Relaxed structures from a DFT study of interstitial P in MgO (Fm-3m)

They can include metastable forms, forms that only their symmetry keeps from distorting, and reference structures, such as a clean host or a free molecule. Many lattices were held, and may come from another functional.

A supercell with the defect (32 Mg, 32 O and 1 P atoms, charge +3), relaxed in r2SCAN:
65
Lattice="0 8.3859 0 -8.3859 0 0 0 0 8.3859" pbc="T T T"
Mg -4.22 0 -0.001
O -0.002 6.106 0.002
O -2.28 8.384 0.002
Mg -0.816 7.57 0.816
O -2.006 6.38 2.005
O -4.278 0.009 2.095
O -6.304 2.082 2.054
Mg -4.217 2.124 2.103
O -2.08 2.08 2.08
O -8.377 4.108 2.095
Mg -6.262 4.169 2.102
O -4.176 4.21 2.078
Mg -2.094 4.16 2.093
O -6.306 6.306 2.08
Mg -4.226 6.292 2.093
Mg -6.325 0.006 2.192
Mg -8.38 2.061 2.192
Mg -2.311 0.114 2.311
Mg -8.272 6.075 2.311
O -0.002 8.384 2.279
O -6.289 0.007 4.194
Mg -4.21 0.007 4.21
Mg 0.001 0.001 4.219
O -8.379 2.097 4.194
Mg -6.257 2.129 4.174
O -4.174 2.101 4.174
Mg -2.103 2.124 4.217
Mg -8.379 4.176 4.21
O -6.285 4.212 4.174
Mg -4.177 4.21 4.176
O -2.078 4.21 4.176
Mg -6.262 6.283 4.216
O -4.176 6.308 4.176
Mg -2.094 6.293 4.225
O -2.095 0.009 4.277
O -8.377 6.291 4.277
Mg -6.129 0.023 6.129
Mg -8.362 2.257 6.129
O -4.194 0.007 6.289
Mg -2.193 0.006 6.325
O -6.254 2.132 6.254
Mg -4.174 2.128 6.257
O -2.054 2.082 6.304
O -8.379 4.192 6.288
Mg -6.257 4.211 6.257
O -4.174 4.212 6.285
Mg -2.103 4.169 6.262
Mg -8.38 6.193 6.325
O -6.304 6.332 6.304
Mg -4.217 6.283 6.262
O -2.08 6.306 6.306
O -8.203 0.184 6.373
P -7.952 0.434 7.951
O -6.374 0.183 8.202
O -8.203 2.012 8.202
Mg -2.311 6.075 8.272
O -4.194 2.097 8.379
Mg -2.193 2.061 8.379
Mg -6.129 2.257 8.362
O -2.095 4.108 8.377
O -6.289 4.192 8.379
Mg -4.21 4.176 8.379
Mg 0.001 4.166 8.385
Mg -6.325 6.193 8.379
O -4.278 6.291 8.377

A supercell with the defect (108 Mg, 108 O and 1 P atoms, charge +3), relaxed in r2SCAN:
217
Lattice="0 12.5789 0 -12.5789 0 0 0 0 12.5789" pbc="T T T"
O -4.227 2.103 0.002
O -4.199 6.266 0.001
O -0.002 6.279 0.001
Mg -4.255 8.323 0.001
Mg -0.009 8.295 0.009
O -10.476 8.352 0.002
O -6.312 8.38 0.001
O -0.002 10.283 0.002
O -6.3 12.577 0.002
Mg -4.284 12.57 0.009
O -2.296 12.577 0.002
Mg -0.806 11.772 0.806
O -2 10.579 2
O -8.438 0.007 2.06
Mg -6.32 0.002 2.115
O -4.262 0.003 2.132
O -10.502 2.077 2.05
Mg -8.373 2.106 2.111
O -6.308 2.097 2.098
Mg -4.254 2.126 2.109
O -2.078 2.081 2.078
O -12.572 4.141 2.06
Mg -10.473 4.206 2.111
O -8.391 4.188 2.086
Mg -6.294 4.203 2.102
O -4.19 4.184 2.093
Mg -2.1 4.182 2.099
Mg -12.577 6.258 2.115
O -10.482 6.271 2.098
Mg -8.376 6.285 2.102
O -6.287 6.292 2.096
Mg -4.199 6.276 2.105
O -2.094 6.262 2.094
O -12.576 8.316 2.132
Mg -10.453 8.325 2.109
Mg -2.103 8.335 2.103
O -8.395 8.389 2.093
Mg -6.302 8.381 2.105
O -4.18 8.399 2.091
O -10.498 10.501 2.077
Mg -8.397 10.48 2.099
O -6.316 10.485 2.094
Mg -4.243 10.476 2.102
Mg -10.498 0.006 2.211
Mg -12.574 2.081 2.211
Mg -2.323 0.114 2.322
Mg -12.465 10.256 2.322
O -0.002 12.576 2.295
Mg -8.382 0.002 4.212
O -6.312 -0.001 4.199
Mg -10.469 2.11 4.221
O -8.393 2.096 4.184
Mg -6.297 2.108 4.201
O -4.192 2.093 4.192
O -0.002 2.103 4.227
Mg -12.577 4.197 4.212
O -10.484 4.186 4.184
Mg -8.377 4.202 4.194
O -6.288 4.194 4.188
Mg -4.198 4.199 4.198
O -2.093 4.184 4.19
Mg -10.471 6.282 4.201
O -8.385 6.291 4.187
Mg -6.287 6.292 4.195
O -4.188 6.291 4.188
Mg -2.105 6.276 4.198
O -0.001 6.266 4.199
O -10.486 8.387 4.192
Mg -8.38 8.381 4.198
O -6.288 8.391 4.188
Mg -4.197 8.382 4.196
O -2.092 8.399 4.18
O -8.395 10.486 4.19
Mg -6.302 10.474 4.198
O -4.18 10.487 4.18
Mg -2.103 10.476 4.243
O -10.476 12.577 4.227
Mg -4.256 -0.001 4.255
O -2.132 0.003 4.262
Mg -2.109 2.126 4.253
Mg -0.001 8.323 4.255
O -12.576 10.447 4.262
Mg -10.453 10.47 4.253
Mg -0.009 12.569 4.283
Mg -10.46 0.006 6.287
O -8.379 0.002 6.286
Mg -6.294 0.001 6.294
O -4.199 -0.001 6.312
Mg -2.115 0.002 6.32
Mg -12.573 2.119 6.287
O -10.473 2.105 6.284
Mg -8.37 2.111 6.28
O -6.284 2.1 6.284
Mg -4.201 2.108 6.297
O -2.098 2.097 6.308
O -12.577 4.2 6.286
Mg -10.468 4.208 6.28
O -8.38 4.199 6.28
Mg -6.284 4.204 6.284
O -4.187 4.194 6.288
Mg -2.102 4.203 6.294
O -10.479 6.295 6.284
Mg -8.375 6.295 6.284
O -6.284 6.295 6.284
Mg -4.195 6.292 6.287
O -2.096 6.292 6.287
Mg 0.001 6.285 6.294
Mg -10.471 8.378 6.297
O -8.385 8.392 6.288
Mg -6.287 8.384 6.287
O -4.188 8.391 6.288
Mg -2.105 8.38 6.302
O -0.001 8.38 6.312
Mg -12.577 10.464 6.32
O -10.482 10.481 6.308
Mg -8.376 10.477 6.294
O -6.287 10.483 6.287
Mg -4.199 10.474 6.302
O -2.094 10.485 6.316
O -0.002 12.577 6.3
Mg -12.563 0.016 8.3
O -10.473 0.014 8.348
Mg -8.337 0.007 8.337
O -12.565 2.106 8.348
Mg -10.441 2.137 8.338
Mg -12.572 4.241 8.337
O -6.286 0.002 8.379
Mg -4.212 0.001 8.381
O -2.06 0.007 8.438
O -8.369 2.103 8.369
Mg -6.279 2.111 8.371
O -4.184 2.095 8.393
Mg -2.111 2.106 8.373
O -10.476 4.21 8.369
Mg -8.366 4.213 8.366
O -6.28 4.199 8.38
Mg -4.193 4.201 8.378
O -2.086 4.188 8.391
O -12.577 6.293 8.379
Mg -10.468 6.299 8.371
O -8.38 6.299 8.38
Mg -6.284 6.295 8.375
O -4.187 6.291 8.384
Mg -2.102 6.285 8.376
Mg -12.577 8.367 8.381
O -10.484 8.395 8.393
Mg -8.378 8.385 8.377
O -6.288 8.391 8.384
Mg -4.198 8.381 8.38
O -2.093 8.389 8.395
O -12.572 10.519 8.438
Mg -10.473 10.468 8.373
O -8.391 10.493 8.391
Mg -6.294 10.476 8.376
O -4.19 10.486 8.395
Mg -2.1 10.48 8.397
Mg -10.294 0.022 10.294
Mg -12.557 2.285 10.293
O -10.438 2.141 10.438
Mg -8.338 2.137 10.442
Mg -10.441 4.241 10.442
O -8.349 0.014 10.473
Mg -6.287 0.006 10.46
Mg -2.211 0.006 10.498
O -6.284 2.105 10.474
Mg -4.221 2.11 10.469
O -2.05 2.077 10.502
O -12.565 4.23 10.473
O -8.369 4.21 10.476
Mg -6.279 4.208 10.468
O -4.184 4.186 10.483
Mg -2.111 4.206 10.473
Mg -12.573 6.291 10.46
O -10.473 6.295 10.474
Mg -8.37 6.299 10.468
O -6.284 6.295 10.479
Mg -4.201 6.282 10.471
O -2.098 6.271 10.482
Mg -2.109 8.325 10.452
Mg -10.469 8.358 10.469
O -8.393 8.395 10.483
Mg -6.297 8.378 10.471
O -4.192 8.387 10.486
O -0.002 8.352 10.476
Mg -12.573 10.368 10.498
O -10.502 10.529 10.502
Mg -8.373 10.468 10.473
O -6.308 10.48 10.482
Mg -4.254 10.47 10.453
O -2.077 10.501 10.498
O -4.227 12.577 10.476
O -12.378 0.201 10.553
P -12.126 0.454 12.125
O -10.553 0.201 12.377
O -12.378 2.026 12.377
Mg -2.323 10.256 12.465
Mg -8.3 0.016 12.563
O -8.349 2.106 12.565
Mg -6.287 2.119 12.573
Mg -2.211 2.081 12.573
Mg -10.294 2.285 12.556
O -2.06 4.141 12.572
O -10.473 4.23 12.565
Mg -8.337 4.242 12.572
O -6.286 4.2 12.577
Mg -4.212 4.197 12.577
Mg -12.563 4.278 12.563
Mg -10.46 6.291 12.573
O -8.379 6.293 12.577
Mg -6.294 6.285 12.578
Mg -2.115 6.258 12.577
O -2.132 8.316 12.575
Mg -8.382 8.367 12.577
Mg -10.498 10.368 12.573
O -4.262 10.447 12.575
O -8.438 10.519 12.572
Mg -6.32 10.464 12.577

A supercell with the defect (32 Mg, 32 O and 1 P atoms, charge +3), relaxed in HSE06 with r2SCAN's correction to the forces for the k-mesh:
65
Lattice="0 8.3936 0 -8.3936 0 0 0 0 8.3936" pbc="T T T"
Mg -4.221 0 0
Mg 0 4.173 0
O -0.001 6.113 0.001
O -2.281 8.392 0.001
Mg -0.818 7.576 0.817
O -2.008 6.386 2.008
O -4.282 0.008 2.097
O -6.309 2.084 2.056
Mg -4.221 2.127 2.104
O -2.082 2.081 2.082
O -8.385 4.112 2.097
Mg -6.267 4.172 2.104
O -4.18 4.214 2.08
Mg -2.096 4.163 2.095
O -6.313 6.312 2.082
Mg -4.231 6.298 2.095
Mg -6.331 0.006 2.196
Mg -8.387 2.063 2.196
Mg -2.315 0.115 2.315
Mg -8.279 6.078 2.315
O -0.001 8.392 2.28
O -6.294 0.007 4.198
Mg -4.214 0.007 4.214
Mg 0 0 4.22
O -8.387 2.099 4.198
Mg -6.261 2.132 4.179
O -4.177 2.103 4.177
Mg -2.105 2.127 4.221
Mg -8.387 4.18 4.214
O -6.29 4.217 4.177
Mg -4.18 4.214 4.18
O -2.08 4.214 4.18
Mg -6.267 6.289 4.221
O -4.18 6.313 4.18
Mg -2.096 6.298 4.23
O -2.097 0.008 4.282
O -8.385 6.297 4.282
Mg -6.135 0.025 6.134
Mg -8.369 2.259 6.134
O -4.198 0.007 6.294
Mg -2.197 0.006 6.331
O -6.257 2.137 6.257
Mg -4.179 2.132 6.261
O -2.056 2.084 6.309
O -8.387 4.196 6.294
Mg -6.261 4.215 6.261
O -4.177 4.217 6.29
Mg -2.105 4.172 6.267
Mg -8.387 6.197 6.331
O -6.309 6.338 6.309
Mg -4.222 6.289 6.266
O -2.082 6.312 6.312
O -8.207 0.187 6.387
P -7.959 0.435 7.958
O -6.387 0.187 8.206
O -8.207 2.006 8.206
Mg -2.315 6.078 8.278
O -4.198 2.099 8.387
Mg -2.196 2.062 8.387
Mg -6.134 2.259 8.369
O -2.097 4.112 8.385
O -6.295 4.196 8.387
Mg -4.214 4.18 8.387
Mg -6.331 6.197 8.387
O -4.282 6.296 8.385

A supercell with the defect (32 Mg, 32 O and 1 P atoms, charge +3), relaxed in PBEsol with r2SCAN's correction to the forces for the k-mesh:
65
Lattice="0 8.4158 0 -8.4158 0 0 0 0 8.4158" pbc="T T T"
O -2.284 0 -0.001
O 0 6.132 -0.001
Mg -0.826 7.59 0.825
O -2.013 6.402 2.013
O -4.294 0.009 2.102
O -6.326 2.09 2.059
Mg -4.233 2.134 2.108
O -2.088 2.09 2.088
O -8.407 4.122 2.102
Mg -6.282 4.183 2.108
O -4.19 4.225 2.085
Mg -2.101 4.177 2.101
O -6.326 6.328 2.087
Mg -4.24 6.315 2.101
Mg -6.348 0.006 2.195
Mg -8.409 2.068 2.195
O 0 0.001 2.284
Mg -2.325 0.121 2.325
Mg -8.296 6.091 2.325
Mg -8.415 0.001 4.232
O -6.312 0.007 4.207
Mg -4.227 0.007 4.227
O -8.408 2.104 4.207
Mg -6.279 2.136 4.188
O -4.188 2.109 4.188
Mg -2.109 2.134 4.232
Mg -8.408 4.189 4.226
O -6.307 4.228 4.188
Mg -4.191 4.224 4.191
O -2.085 4.225 4.19
Mg -6.282 6.307 4.232
O -4.19 6.331 4.19
Mg -2.101 6.315 4.239
O -2.102 0.009 4.294
O -8.407 6.314 4.294
Mg -6.154 0.025 6.153
Mg -8.391 2.262 6.153
O -4.207 0.007 6.312
Mg -2.196 0.006 6.347
O -6.278 2.138 6.278
Mg -4.188 2.136 6.279
O -2.06 2.09 6.326
O -8.408 4.208 6.312
Mg -6.279 4.227 6.279
O -4.188 4.227 6.307
Mg -2.109 4.183 6.282
Mg -8.41 6.22 6.347
Mg -4.233 6.307 6.282
O -2.088 6.328 6.326
O -6.326 6.356 6.326
O -8.236 0.18 6.393
P -7.988 0.428 7.988
O -6.394 0.18 8.236
O -8.236 2.022 8.236
Mg -2.325 6.091 8.295
Mg -4.233 0.001 8.415
O -4.207 2.104 8.408
Mg -2.195 2.068 8.409
Mg -6.154 2.262 8.391
O -2.102 4.122 8.407
Mg -8.415 4.183 8.414
O -6.312 4.208 8.408
Mg -4.227 4.189 8.408
Mg -6.348 6.221 8.409
O -4.294 6.314 8.407
